Relaxed structures: MgZnO2

In MgZnO2, every O atom was replaced by Se or Te. Each began in the structure of MgZnO2, and the atoms and the lattice relaxed within its symmetry.

MgZnSe2 (P3m1), relaxed in PBE (VASP):
{"group": "P3m1", "cell": {"a": 4.143, "c": 20.392}, "sites": [["Mg", "1a", 0, 0, 0.1659], ["Mg", "1c", "2/3", "1/3", 0.3381], ["Mg", "1c", "2/3", "1/3", 0.9936], ["Se", "1a", 0, 0, 0.293], ["Se", "1a", 0, 0, 0.6274], ["Se", "1a", 0, 0, 0.9493], ["Se", "1c", "2/3", "1/3", 0.1208], ["Se", "1c", "2/3", "1/3", 0.4658], ["Se", "1c", "2/3", "1/3", 0.7885], ["Zn", "1a", 0, 0, 0.5052], ["Zn", "1a", 0, 0, 0.8274], ["Zn", "1c", "2/3", "1/3", 0.6661]]}

MgZnTe2 (P3m1), relaxed in PBE (VASP):
{"group": "P3m1", "cell": {"a": 4.47, "c": 22.17}, "sites": [["Mg", "1a", 0, 0, 0.1666], ["Mg", "1c", "2/3", "1/3", 0.3399], ["Mg", "1c", "2/3", "1/3", 0.9932], ["Te", "1a", 0, 0, 0.2934], ["Te", "1a", 0, 0, 0.6275], ["Te", "1a", 0, 0, 0.9472], ["Te", "1c", "2/3", "1/3", 0.1201], ["Te", "1c", "2/3", "1/3", 0.4673], ["Te", "1c", "2/3", "1/3", 0.7875], ["Zn", "1a", 0, 0, 0.5063], ["Zn", "1a", 0, 0, 0.8261], ["Zn", "1c", "2/3", "1/3", 0.6661]]}
